Relaxed structures: RuCoSi2

Shear strain was applied to RuCoSi2 between [010] and [100]. The strain is the decrease of the right angle between them, in hundredths of a radian. Only the atoms relaxed in the strained cells.

RuCoSi2 (P21), +1.2% shear strain between [010] and [100], spin-polarized, relaxed in PBEsol (VASP):
8
Lattice="0.0274 4.5605 0 -4.5602 -0.0274 0 0.0001 0.0164 4.5669" pbc="T T T"
Co -3.908 4.047 0.617
Si -2.987 1.84 0.697
Si -1.537 4.128 1.498
Ru -0.626 1.732 1.621
Ru -2.898 2.82 2.942
Si -3.835 0.423 3.077
Co -1.641 0.494 3.946
Si -0.699 2.714 3.869

RuCoSi2 (P21), +2.4% shear strain between [010] and [100], spin-polarized, relaxed in PBEsol (VASP):
8
Lattice="0.0547 4.5605 0 -4.5602 -0.0547 0 0.0002 0.0164 4.5669" pbc="T T T"
Co -3.888 4.023 0.616
Si -2.977 1.822 0.696
Si -1.513 4.121 1.502
Ru -0.617 1.727 1.619
Ru -2.881 2.801 2.94
Si -3.83 0.403 3.082
Co -1.633 0.482 3.945
Si -0.681 2.71 3.869

RuCoSi2 (P21), +3.6% shear strain between [010] and [100], spin-polarized, relaxed in PBEsol (VASP):
8
Lattice="0.0821 4.5605 0 -4.5602 -0.0821 0 0.0003 0.0164 4.5669" pbc="T T T"
Co -3.868 3.999 0.614
Si -2.968 1.804 0.695
Si -1.49 4.114 1.506
Ru -0.608 1.721 1.616
Ru -2.863 2.782 2.938
Si -3.825 0.383 3.086
Co -1.625 0.47 3.944
Si -0.664 2.706 3.869
